Crystal record: Zr2CuAsP (P3m1)

Zr2CuAsP was derived from Zr2NiAs2 (P63/mmc) by replacing Ni by Cu, then making a 2 + 2 superlattice of As and P (0001) planes.

How was it computed?
r2SCAN: meta-GGA DFT (our DFT code), gave the structure
HSE06: hybrid DFT (our DFT code), relaxed for itself
PBEsol: plane-wave DFT (our DFT code), relaxed for itself
PET-MAD-S 1.6: machine-learned potential, relaxed for itself

Computing times, on virtual CPUs of a shared AMD EPYC server
Method | k-points | One run
r2SCAN (our DFT code) | 9×9×3 | 86 s on 1 CPU
r2SCAN (GPAW) | 9×9×3 | not given
PBEsol (our DFT code) | 9×9×3 | 39 s on 1 CPU
SCAN+rVV10 (VASP) | 9×9×3 | not given
MS2 (GPAW) | 9×9×3 | not given
HSE06 (our DFT code) | 9×9×3 | 2.6 min on 8 CPUs
PET-MAD-S 1.6 | n/a | under 1 s on 1 CPU
One run is the wall time to compute the 10-atom cell from scratch, at fixed geometry with those k-points, plus any analysis of its bands, orbitals and charges, which differs between methods.

The formation energy's elemental references include orthorhombic P. HSE06 tends to make a metal's bands too wide and its moments too large, so a GGA is often nearer to measurement. The density of states is a broadened average over interpolated bands, and can be 20% or more from the value at the Fermi level itself. A review of the runs doubts the density of states from HSE06 (our DFT code), as the average over energy may be far from the value at the Fermi level itself, and can even change the other way.

Where are the atoms?
The crystal is trigonal (P3m1). Its primitive cell in extended XYZ format, in Å:
10
Lattice="3.8452 0 0 -1.9226 3.33 0 0 0 13.4986" pbc="T T T"
Cu 0 0 3.252
Cu 0 0 10.303
P 0 0 0.038
P 0 2.22 3.324
As 0 0 6.709
As 1.923 1.11 10.131
Zr 0 2.22 8.316
Zr 1.923 1.11 5.073
Zr 1.923 1.11 1.416
Zr 0 2.22 12.182

What is known of its stability?
At 0 K, PBEsol finds no imaginary vibration at the zone centre.

What does the calculation predict?
Property | r2SCAN | HSE06 | PBEsol | PET-MAD-S 1.6
Formation energy (eV/atom) | −1.037 | −1.041 | −0.995 | −1.079
Volume per atom (Å³) | 17.28 | 17.13 | 16.80 | 17.28
Bulk modulus (GPa) | n/a | n/a | 142 | 136
Density of states within 0.4 eV of E_F (states/eV per atom) | 0.42 | 0.36 | 0.46 | n/a
Shear modulus (GPa) | n/a | n/a | 56 | 64
Debye temperature from elasticity (K) | n/a | n/a | 368 | 396

It has no band gap in r2SCAN, and the states at the Fermi level are mainly Zr d. It has none in HSE06 either.